ZrNiGe (P63mc)

The starting structure is a calculated one from the Alexandria database (agm002295679).

The geometry is from r2SCAN (our DFT code, 500 eV cutoff) under symmetry constraints. Values from PBEsol (our DFT code) follow a separate relaxation.

Computing times, on virtual CPUs of a shared AMD EPYC server
Method | k-points | One run
r2SCAN (our DFT code) | 11×11×6 | 41 s on 1 CPU
PBEsol (our DFT code) | 11×11×6 | 33 s on 1 CPU
MS-B86bl (VASP) | 11×11×6 | not given
r2SCAN+rVV10 (our DFT code) | 11×11×6 | 36 s on 1 CPU
HSE06 (our DFT code) | 9×9×5 | 54 s on 6 CPUs
PBEsol+DMFT (w2dynamics) | 14×14×8 | not given
One run is the wall time to compute the 6-atom cell from scratch, at fixed geometry with those k-points, plus any analysis of its bands, orbitals and charges, which differs between methods. DMFT's k-points and times are for primitive cells, which can have fewer atoms, and one run covers its bands and all the iterations of its loop.

The properties listed below are for a state with no moment on Ni. The plasma energy is the unscreened one, from the bands' slopes on the Fermi surface, which was sampled on a fine grid of its own, and not on the k-mesh. It is not the plasmon's energy, which is shifted by transitions between bands. Among metals that have been measured, Drude fits to optical data mostly come within 10% of such values for simple and noble metals. They are up to about 40% lower for transition metals and their compounds, and lower still for strongly correlated ones. The mean over directions is a root mean square, and can be far from the value in any one direction: here the values in the basal plane and along c differ by a factor of up to 1.6. The product ρλ of resistivity and mean free path follows from the Fermi surface alone, which was sampled on a fine grid of its own, and not on the k-mesh. It assumes one mean free path λ for all electrons, and gives neither ρ nor λ by itself. The smaller it is, the less resistivity a thin film's or wire's surfaces add. As a guide to real films it is rough: among metals that have been measured, fits to resistivity against thickness match it for some, and are larger for most, at times tenfold. The mean over directions is a harmonic one.

The crystal is hexagonal, P63mc (No. 186), with a = 4.090 Å, c = 6.573 Å. Its sites are Ni 2b (1/3, 2/3, 0.169); Ge 2b (2/3, 1/3, 0.267); Zr 2a (0, 0, 0.002).

At 0 K, r2SCAN finds no imaginary vibration in a supercell of 192 atoms.

Property | Method and value
Formation energy (eV/atom) | r2SCAN gives −0.829, PBEsol gives −0.851
Volume per atom (Å³) | r2SCAN gives 15.88, PBEsol gives 15.52
Drude plasma energy (mean over directions), in eV | r2SCAN gives 1.57, PBEsol gives 1.91
Resistivity times mean free path, ρλ (mean over directions), in 10⁻¹⁶ Ω m² | r2SCAN gives 60.1, PBEsol gives 44.5

It has no band gap in r2SCAN, and the states at the Fermi level are mainly Zr d and Ni d. It has none in HSE06 either. Dynamical mean-field theory (PBEsol+DMFT in w2dynamics; U = 8.5 eV and J = 0.93 eV on Ni d) describes the paramagnet at 600 K. Such results depend on U and J. The paramagnet is a Fermi liquid. It has a mass enhancement of 1.1 and no large unscreened d moment.